Relaxed structures: KNaCu2Se2

In KNaCu2Se2, a fraction x of the Na atoms was replaced by Li. Every composition used one cell of 12 atoms with 2 of these sites, and the atoms and the lattice relaxed.

KNaCu2Se2 (started in P-3m1), relaxed in HISS:
{"group": "C2/m", "cell": {"a": 7.208, "b": 4.16, "c": 8.895, "beta": 90.01}, "sites": [["Cu", "4i", 0.1667, 0.5, 0.2773], ["K", "2a", 0, 0, 0], ["Na", "2c", 0, 0, 0.5], ["Se", "4i", 0.1667, 0.5, 0.7289]]}

K2NaLiCu4Se4 (C2/m), relaxed in PBEsol:
{"group": "C2/m", "cell": {"a": 18.5, "b": 4.086, "c": 7.086, "beta": 112.45}, "sites": [["Cu", "4i", 0.1029, 0.5, 0.2684], ["Cu", "4i", 0.105, 0, 0.774], ["K", "4i", 0.2498, 0, 0.2501], ["Li", "2a", 0, 0, 0], ["Na", "2d", 0, 0.5, 0.5], ["Se", "4i", 0.1087, 0.5, 0.9438], ["Se", "4i", 0.1118, 0, 0.4444]]}

K2NaLiCu4Se4 (C2/m), relaxed in r2SCAN:
{"group": "C2/m", "cell": {"a": 18.615, "b": 4.119, "c": 7.145, "beta": 112.47}, "sites": [["Cu", "4i", 0.1039, 0, 0.7696], ["Cu", "4i", 0.1055, 0.5, 0.2744], ["K", "4i", 0.2498, 0.5, 0.75], ["Li", "2d", 0, 0.5, 0.5], ["Na", "2a", 0, 0, 0], ["Se", "4i", 0.1088, 0, 0.4441], ["Se", "4i", 0.1116, 0.5, 0.9445]]}

K2NaLiCu4Se4 (C2/m), relaxed in r2SCAN+D3(BJ):
{"group": "C2/m", "cell": {"a": 18.183, "b": 4.101, "c": 7.114, "beta": 112.96}, "sites": [["Cu", "4i", 0.102, 0, 0.7673], ["Cu", "4i", 0.1041, 0.5, 0.273], ["K", "4i", 0.2498, 0.5, 0.7499], ["Li", "2d", 0, 0.5, 0.5], ["Na", "2a", 0, 0, 0], ["Se", "4i", 0.1084, 0, 0.4436], ["Se", "4i", 0.1112, 0.5, 0.9437]]}

K2NaLiCu4Se4 (C2/m), relaxed in HISS:
{"group": "C2/m", "cell": {"a": 18.577, "b": 4.149, "c": 7.202, "beta": 112.69}, "sites": [["Cu", "4i", 0.1026, 0.5, 0.2683], ["Cu", "4i", 0.1043, 0, 0.7733], ["K", "4i", 0.2498, 0, 0.2505], ["Li", "2a", 0, 0, 0], ["Na", "2d", 0, 0.5, 0.5], ["Se", "4i", 0.1084, 0.5, 0.9439], ["Se", "4i", 0.1114, 0, 0.4442]]}

KLiCu2Se2 (C2/m), relaxed in HSE06:
{"group": "C2/m", "cell": {"a": 7.234, "b": 4.176, "c": 7.906, "beta": 90.03}, "sites": [["Cu", "4i", 0.1668, 0.5, 0.3515], ["K", "2a", 0, 0, 0], ["Li", "2c", 0, 0, 0.5], ["Se", "4i", 0.1666, 0.5, 0.7073]]}

KLiCu2Se2 (C2/m), relaxed in PBEsol:
{"group": "C2/m", "cell": {"a": 7.11, "b": 4.111, "c": 7.763, "beta": 90.11}, "sites": [["Cu", "4i", 0.1663, 0.5, 0.641], ["K", "2a", 0, 0, 0], ["Li", "2c", 0, 0, 0.5], ["Se", "4i", 0.1671, 0.5, 0.2914]]}

KLiCu2Se2 (C2/m), relaxed in r2SCAN:
{"group": "C2/m", "cell": {"a": 7.141, "b": 4.125, "c": 8.073, "beta": 90.03}, "sites": [["Cu", "4i", 0.1666, 0.5, 0.6735], ["K", "2a", 0, 0, 0], ["Li", "2c", 0, 0, 0.5], ["Se", "4i", 0.1668, 0.5, 0.2907]]}

KLiCu2Se2 (C2/m), relaxed in HISS:
{"group": "C2/m", "cell": {"a": 7.202, "b": 4.156, "c": 8.013, "beta": 90.05}, "sites": [["Cu", "4i", 0.1669, 0.5, 0.3345], ["K", "2a", 0, 0, 0], ["Li", "2c", 0, 0, 0.5], ["Se", "4i", 0.1665, 0.5, 0.7079]]}
